BaSr2NiS2O2 (P1)

This crystal was built from Ba3NiO4 (R-3c) by replacing 66.7% of the Ba by Sr in an ordered pattern, then replacing 50% of the O by S in an ordered pattern.

Method
We optimised the atoms and lattice with plane-wave PBEsol in our DFT code. We then ran the hybrid HSE06 (VASP) on the result.

Computing times, on virtual CPUs of a shared AMD EPYC server
Method | k-points | One run
PBEsol (our DFT code) | 6×6×6 | 6.7 min on 6 CPUs
r2SCAN (our DFT code) | 6×6×6 | 2.4 min on 8 CPUs
HSE06 (VASP) | 3×3×3 | not given
One run is the wall time to compute the 16-atom cell from scratch, at fixed geometry with those k-points, plus any analysis of its bands, orbitals and charges, which differs between methods.

The formation energy's elemental references include the S8 molecule. Bulk BaSr2NiS2O2 was computed with parallel spins. At its relaxed geometry under PBEsol, one antiparallel start ends within 15 meV per magnetic atom, so the true order is left open.

Structure
The crystal is triclinic, P1 (No. 1), with a = 7.437 Å, b = 7.583 Å, c = 7.744 Å, α = 65.1°, β = 71.2°, γ = 64.9°. Its sites are S (0.986, 0.018, 0.990), (0.506, 0.494, 0.514), (0.220, 0.016, 0.505), (0.566, 0.725, 0.957); O (0.779, 0.924, 0.456), (0.392, 0.228, 0.044), (0.005, 0.510, 0.275), (0.033, 0.524, 0.703); Ni (0.220, 0.278, 0.255), (0.791, 0.743, 0.698); Ba (0.216, 0.638, 0.864), (0.802, 0.301, 0.222); Sr (0.877, 0.342, 0.640), (0.135, 0.720, 0.353), (0.628, 0.880, 0.242), (0.346, 0.161, 0.782).

Properties
Method | Band gap (eV) | Formation energy (eV/atom) | Spin moment per atom (μB) | Volume per atom (Å³)
PBEsol | 0.24 | −1.844 | 0.25 | 22.06
HSE06 | 2.89 | n/a | 0.25 | n/a

The PBEsol gap is so narrow that the bands may be crossed or inverted. The hybrid r2SCAN50 in our DFT code has no result, as its relaxation didn't settle in 14 steps. The hybrid HSE06 in our DFT code has no result, as its relaxation didn't settle in 14 steps.

Stability
At 0 K, PBEsol finds no imaginary vibration at the zone centre.